Relaxed structures: B2NP

In B2NP, a fraction x of the P atoms was replaced by As. Every composition used one cell of 8 atoms with 2 of these sites, and the atoms and the lattice relaxed.

B2NP (Cm), relaxed in r2SCAN+D3(BJ) (VASP):
{"group": "Cm", "cell": {"a": 5.739, "b": 2.758, "c": 4.951, "beta": 101.67}, "sites": [["B", "2a", 0.0704, 0.5, 0.4865], ["B", "2a", 0.4944, 0.5, 0.0386], ["N", "2a", 0.0153, 0.5, 0.168], ["P", "2a", 0.4173, 0.5, 0.6394]]}

B4N2AsP (P1), relaxed in PBE+D3(BJ) (Quantum ESPRESSO) (doubtful: it relaxed to a cell whose proportions differ from the given one's by over 8%):
8
Lattice="-2.9549 1.3881 0.0762 2.942 4.1364 -0.0785 -2.1032 -1.3739 -4.8781" pbc="T T T"
B -2.162 1.391 -4.688
B 0.76 2.758 -4.714
N -2.16 0.011 -4.054
N -2.131 2.765 -4.035
B -2.144 -0.005 -2.534
B -2.035 2.783 -2.5
P -0.175 2.75 -1.78
As -3.218 1.403 -1.676

B2NAs (P1), relaxed in r2SCAN+D3(BJ) (VASP):
8
Lattice="-3.0348 1.4044 0.0817 3.0247 4.1921 -0.0838 -2.1547 -1.3935 -4.9475" pbc="T T T"
B 0.805 2.798 -4.79
B -2.225 1.405 -4.708
N -2.197 0.006 -4.098
N -2.202 2.804 -4.099
B -2.136 0.006 -2.574
B -2.141 2.804 -2.575
As -0.228 2.798 -1.793
As -3.258 1.404 -1.711

B2NAs (P1), relaxed in PBE+D3(BJ) (Quantum ESPRESSO) (doubtful: it relaxed to a cell whose proportions differ from the given one's by over 8%):
8
Lattice="-3.0341 1.3905 0.0789 3.0373 4.1788 -0.0782 -2.1658 -1.3943 -4.9577" pbc="T T T"
B 0.805 2.785 -4.792
B -2.231 1.39 -4.713
N -2.2 -0.002 -4.106
N -2.199 2.783 -4.106
B -2.133 -0.002 -2.59
B -2.132 2.783 -2.589
As -0.234 2.785 -1.788
As -3.27 1.391 -1.71
